Relaxed structures: ScAl5N6

In ScAl5N6, one Al atom in 20 (site 1 of 5) was replaced by Si, Ge or In. All runs used one cell of 48 atoms, in which the atoms and the lattice relaxed.

ScAl5N6 (P3m1), relaxed in HSE06:
{"group": "P3m1", "cell": {"a": 3.163, "c": 15.23}, "sites": [["Al", "1a", 0, 0, 0.1719], ["Al", "1a", 0, 0, 0.4948], ["Al", "1c", "2/3", "1/3", 0.0107], ["Al", "1c", "2/3", "1/3", 0.3333], ["Al", "1c", "2/3", "1/3", 0.6559], ["N", "1a", 0, 0, 0.0472], ["N", "1a", 0, 0, 0.3701], ["N", "1a", 0, 0, 0.694], ["N", "1c", "2/3", "1/3", 0.2086], ["N", "1c", "2/3", "1/3", 0.5313], ["N", "1c", "2/3", "1/3", 0.887], ["Sc", "1a", 0, 0, 0.8352]]}

Si substituting for Al (site 1 of 5) in ScAl5N6 (P3m1), 1 in 20, spin-polarized, relaxed in HSE06:
{"group": "P3m1", "cell": {"a": 6.295, "c": 15.354}, "sites": [["Al", "1a", 0, 0, 0.6672], ["Al", "1a", 0, 0, 0.9922], ["Al", "1c", "2/3", "1/3", 0.5066], ["Al", "1c", "2/3", "1/3", 0.8274], ["Al", "3d", 0.0002, 0.5001, 0.6668], ["Al", "3d", 0.1663, 0.3327, 0.8284], ["Al", "3d", 0.1679, 0.3358, 0.5052], ["Al", "3d", 0.5003, 0.0006, 0.9884], ["Al", "3d", 0.5019, 0.0038, 0.3451], ["N", "1a", 0, 0, 0.1152], ["N", "1a", 0, 0, 0.4649], ["N", "1a", 0, 0, 0.7896], ["N", "1c", "2/3", "1/3", 0.305], ["N", "1c", "2/3", "1/3", 0.6293], ["N", "1c", "2/3", "1/3", 0.9498], ["N", "3d", 0.0008, 0.5004, 0.7896], ["N", "3d", 0.1556, 0.3113, 0.3141], ["N", "3d", 0.1661, 0.3322, 0.9513], ["N", "3d", 0.1662, 0.3324, 0.628], ["N", "3d", 0.5005, 0.001, 0.4685], ["N", "3d", 0.501, 0.0021, 0.1098], ["Sc", "1c", "2/3", "1/3", 0.1612], ["Sc", "3d", 0.1707, 0.3413, 0.1658], ["Si", "1a", 0, 0, 0.3486]]}

Si substituting for Al (site 1 of 5) in ScAl5N6 (P3m1), 1 in 20, spin-polarized, relaxed in PBEsol:
{"group": "P3m1", "cell": {"a": 6.304, "c": 15.37}, "sites": [["Al", "1a", 0, 0, 0.6672], ["Al", "1a", 0, 0, 0.9913], ["Al", "1c", "2/3", "1/3", 0.506], ["Al", "1c", "2/3", "1/3", 0.8277], ["Al", "3d", 0.0001, 0.5, 0.6666], ["Al", "3d", 0.1665, 0.3331, 0.8285], ["Al", "3d", 0.1679, 0.3357, 0.5049], ["Al", "3d", 0.5002, 0.0004, 0.9893], ["Al", "3d", 0.5022, 0.0045, 0.3445], ["N", "1a", 0, 0, 0.1141], ["N", "1a", 0, 0, 0.4643], ["N", "1a", 0, 0, 0.7901], ["N", "1c", "2/3", "1/3", 0.3058], ["N", "1c", "2/3", "1/3", 0.6291], ["N", "1c", "2/3", "1/3", 0.9508], ["N", "3d", 0.0006, 0.5003, 0.7899], ["N", "3d", 0.1565, 0.313, 0.3129], ["N", "3d", 0.1661, 0.3322, 0.6281], ["N", "3d", 0.1663, 0.3327, 0.9518], ["N", "3d", 0.5003, 0.0006, 0.4682], ["N", "3d", 0.5004, 0.0007, 0.1111], ["Sc", "1c", "2/3", "1/3", 0.1629], ["Sc", "3d", 0.1687, 0.3374, 0.1654], ["Si", "1a", 0, 0, 0.3474]]}

Si substituting for Al (site 1 of 5) in ScAl5N6 (P3m1), 1 in 20, spin-polarized, relaxed in r2SCAN:
{"group": "P3m1", "cell": {"a": 6.296, "c": 15.398}, "sites": [["Al", "1a", 0, 0, 0.6673], ["Al", "1a", 0, 0, 0.9919], ["Al", "1c", "2/3", "1/3", 0.5067], ["Al", "1c", "2/3", "1/3", 0.8274], ["Al", "3d", 0.0002, 0.5001, 0.6669], ["Al", "3d", 0.1664, 0.3328, 0.8284], ["Al", "3d", 0.1679, 0.3358, 0.5054], ["Al", "3d", 0.5003, 0.0006, 0.9883], ["Al", "3d", 0.502, 0.004, 0.3454], ["N", "1a", 0, 0, 0.1144], ["N", "1a", 0, 0, 0.4649], ["N", "1a", 0, 0, 0.7895], ["N", "1c", "2/3", "1/3", 0.3055], ["N", "1c", "2/3", "1/3", 0.6292], ["N", "1c", "2/3", "1/3", 0.9497], ["N", "3d", 0.0007, 0.5004, 0.7895], ["N", "3d", 0.1559, 0.3119, 0.3143], ["N", "3d", 0.1661, 0.3323, 0.9511], ["N", "3d", 0.1662, 0.3324, 0.628], ["N", "3d", 0.5005, 0.0009, 0.4685], ["N", "3d", 0.501, 0.002, 0.1094], ["Sc", "1c", "2/3", "1/3", 0.1617], ["Sc", "3d", 0.1705, 0.3409, 0.1659], ["Si", "1a", 0, 0, 0.3485]]}

Ge substituting for Al (site 1 of 5) in ScAl5N6 (P3m1), 1 in 20, spin-polarized, relaxed in HSE06:
{"group": "P3m1", "cell": {"a": 6.311, "c": 15.404}, "sites": [["Al", "1a", 0, 0, 0.6677], ["Al", "1a", 0, 0, 0.9918], ["Al", "1c", "2/3", "1/3", 0.507], ["Al", "1c", "2/3", "1/3", 0.8275], ["Al", "3d", 0.1663, 0.3326, 0.8287], ["Al", "3d", 0.1687, 0.3374, 0.5072], ["Al", "3d", 0.5, 0, 0.6678], ["Al", "3d", 0.5006, 0.0013, 0.9878], ["Al", "3d", 0.5016, 0.0031, 0.3453], ["Ge", "1a", 0, 0, 0.3472], ["N", "1a", 0, 0, 0.1146], ["N", "1a", 0, 0, 0.4704], ["N", "1a", 0, 0, 0.7899], ["N", "1c", "2/3", "1/3", 0.3064], ["N", "1c", "2/3", "1/3", 0.6297], ["N", "1c", "2/3", "1/3", 0.9492], ["N", "3d", 0.0006, 0.5003, 0.7901], ["N", "3d", 0.1637, 0.3275, 0.3105], ["N", "3d", 0.1661, 0.3321, 0.9512], ["N", "3d", 0.1666, 0.3333, 0.6294], ["N", "3d", 0.5002, 0.0005, 0.4689], ["N", "3d", 0.5021, 0.0042, 0.1087], ["Sc", "1c", "2/3", "1/3", 0.1615], ["Sc", "3d", 0.1713, 0.3425, 0.1635]]}

Ge substituting for Al (site 1 of 5) in ScAl5N6 (P3m1), 1 in 20, spin-polarized, relaxed in PBEsol:
{"group": "P3m1", "cell": {"a": 6.324, "c": 15.404}, "sites": [["Al", "1a", 0, 0, 0.6676], ["Al", "1a", 0, 0, 0.9907], ["Al", "1c", "2/3", "1/3", 0.5062], ["Al", "1c", "2/3", "1/3", 0.8281], ["Al", "3d", 0.1665, 0.333, 0.8287], ["Al", "3d", 0.1687, 0.3374, 0.5068], ["Al", "3d", 0.5001, 0.0002, 0.6676], ["Al", "3d", 0.5004, 0.0008, 0.9888], ["Al", "3d", 0.5017, 0.0035, 0.3445], ["Ge", "1a", 0, 0, 0.3458], ["N", "1a", 0, 0, 0.1133], ["N", "1a", 0, 0, 0.4704], ["N", "1a", 0, 0, 0.7905], ["N", "1c", "2/3", "1/3", 0.3069], ["N", "1c", "2/3", "1/3", 0.6296], ["N", "1c", "2/3", "1/3", 0.9507], ["N", "3d", 0.0003, 0.5002, 0.7906], ["N", "3d", 0.1652, 0.3305, 0.3085], ["N", "3d", 0.1664, 0.3327, 0.9518], ["N", "3d", 0.1667, 0.3333, 0.6296], ["N", "3d", 0.5, 0, 0.4687], ["N", "3d", 0.5011, 0.0021, 0.1104], ["Sc", "1c", "2/3", "1/3", 0.1632], ["Sc", "3d", 0.1688, 0.3377, 0.1631]]}

Ge substituting for Al (site 1 of 5) in ScAl5N6 (P3m1), 1 in 20, spin-polarized, relaxed in r2SCAN:
{"group": "P3m1", "cell": {"a": 6.313, "c": 15.445}, "sites": [["Al", "1a", 0, 0, 0.6678], ["Al", "1a", 0, 0, 0.9915], ["Al", "1c", "2/3", "1/3", 0.5071], ["Al", "1c", "2/3", "1/3", 0.8276], ["Al", "3d", 0.1663, 0.3326, 0.8286], ["Al", "3d", 0.1687, 0.3374, 0.5073], ["Al", "3d", 0.5, 0.0001, 0.6678], ["Al", "3d", 0.5006, 0.0012, 0.9878], ["Al", "3d", 0.5017, 0.0034, 0.3456], ["Ge", "1a", 0, 0, 0.3471], ["N", "1a", 0, 0, 0.1138], ["N", "1a", 0, 0, 0.4706], ["N", "1a", 0, 0, 0.7898], ["N", "1c", "2/3", "1/3", 0.307], ["N", "1c", "2/3", "1/3", 0.6297], ["N", "1c", "2/3", "1/3", 0.9492], ["N", "3d", 0.0006, 0.5003, 0.79], ["N", "3d", 0.1643, 0.3287, 0.3104], ["N", "3d", 0.1661, 0.3323, 0.951], ["N", "3d", 0.1666, 0.3333, 0.6294], ["N", "3d", 0.5002, 0.0004, 0.469], ["N", "3d", 0.502, 0.0041, 0.1084], ["Sc", "1c", "2/3", "1/3", 0.1621], ["Sc", "3d", 0.1709, 0.3419, 0.1636]]}

In substituting for Al (site 1 of 5) in ScAl5N6 (P3m1), 1 in 20, relaxed in HSE06:
{"group": "P3m1", "cell": {"a": 6.365, "c": 15.308}, "sites": [["Al", "1a", 0, 0, 0.6669], ["Al", "1a", 0, 0, 0.9891], ["Al", "1c", "2/3", "1/3", 0.5054], ["Al", "1c", "2/3", "1/3", 0.8286], ["Al", "3d", 0.0027, 0.5013, 0.3434], ["Al", "3d", 0.1663, 0.3327, 0.8284], ["Al", "3d", 0.1684, 0.3368, 0.509], ["Al", "3d", 0.5002, 0.0004, 0.6687], ["Al", "3d", 0.5005, 0.001, 0.9881], ["In", "1a", 0, 0, 0.3424], ["N", "1a", 0, 0, 0.1124], ["N", "1a", 0, 0, 0.4813], ["N", "1a", 0, 0, 0.7915], ["N", "1c", "2/3", "1/3", 0.3071], ["N", "1c", "2/3", "1/3", 0.6305], ["N", "1c", "2/3", "1/3", 0.9519], ["N", "3d", 0.0011, 0.5005, 0.469], ["N", "3d", 0.1665, 0.333, 0.9525], ["N", "3d", 0.168, 0.336, 0.6326], ["N", "3d", 0.1804, 0.3607, 0.3001], ["N", "3d", 0.5002, 0.0004, 0.7925], ["N", "3d", 0.5015, 0.003, 0.1108], ["Sc", "1c", "2/3", "1/3", 0.1642], ["Sc", "3d", 0.1681, 0.3363, 0.1612]]}

In substituting for Al (site 1 of 5) in ScAl5N6 (P3m1), 1 in 20, relaxed in PBEsol:
{"group": "P3m1", "cell": {"a": 6.374, "c": 15.326}, "sites": [["Al", "1a", 0, 0, 0.6667], ["Al", "1a", 0, 0, 0.9895], ["Al", "1c", "2/3", "1/3", 0.5051], ["Al", "1c", "2/3", "1/3", 0.8287], ["Al", "3d", 0.002, 0.501, 0.343], ["Al", "3d", 0.1664, 0.3327, 0.8285], ["Al", "3d", 0.1685, 0.3369, 0.5085], ["Al", "3d", 0.5002, 0.0004, 0.6686], ["Al", "3d", 0.5005, 0.001, 0.9885], ["In", "1a", 0, 0, 0.3414], ["N", "1a", 0, 0, 0.1128], ["N", "1a", 0, 0, 0.4808], ["N", "1a", 0, 0, 0.7916], ["N", "1c", "2/3", "1/3", 0.3068], ["N", "1c", "2/3", "1/3", 0.6305], ["N", "1c", "2/3", "1/3", 0.9523], ["N", "3d", 0.0009, 0.5005, 0.4687], ["N", "3d", 0.1665, 0.333, 0.953], ["N", "3d", 0.1679, 0.3359, 0.6325], ["N", "3d", 0.1807, 0.3614, 0.2996], ["N", "3d", 0.5002, 0.0004, 0.7926], ["N", "3d", 0.5015, 0.0031, 0.1114], ["Sc", "1c", "2/3", "1/3", 0.1647], ["Sc", "3d", 0.168, 0.3361, 0.1615]]}

In substituting for Al (site 1 of 5) in ScAl5N6 (P3m1), 1 in 20, relaxed in r2SCAN:
{"group": "P3m1", "cell": {"a": 6.367, "c": 15.352}, "sites": [["Al", "1a", 0, 0, 0.6669], ["Al", "1a", 0, 0, 0.989], ["Al", "1c", "2/3", "1/3", 0.5056], ["Al", "1c", "2/3", "1/3", 0.8286], ["Al", "3d", 0.0024, 0.5012, 0.3436], ["Al", "3d", 0.1664, 0.3327, 0.8284], ["Al", "3d", 0.1684, 0.3368, 0.5091], ["Al", "3d", 0.5002, 0.0004, 0.6688], ["Al", "3d", 0.5005, 0.001, 0.9881], ["In", "1a", 0, 0, 0.3423], ["N", "1a", 0, 0, 0.112], ["N", "1a", 0, 0, 0.4813], ["N", "1a", 0, 0, 0.7913], ["N", "1c", "2/3", "1/3", 0.3074], ["N", "1c", "2/3", "1/3", 0.6305], ["N", "1c", "2/3", "1/3", 0.9517], ["N", "3d", 0.001, 0.5005, 0.469], ["N", "3d", 0.1665, 0.333, 0.9524], ["N", "3d", 0.168, 0.336, 0.6325], ["N", "3d", 0.1808, 0.3617, 0.3002], ["N", "3d", 0.5002, 0.0004, 0.7923], ["N", "3d", 0.5015, 0.003, 0.1105], ["Sc", "1c", "2/3", "1/3", 0.1646], ["Sc", "3d", 0.1681, 0.3362, 0.1615]]}
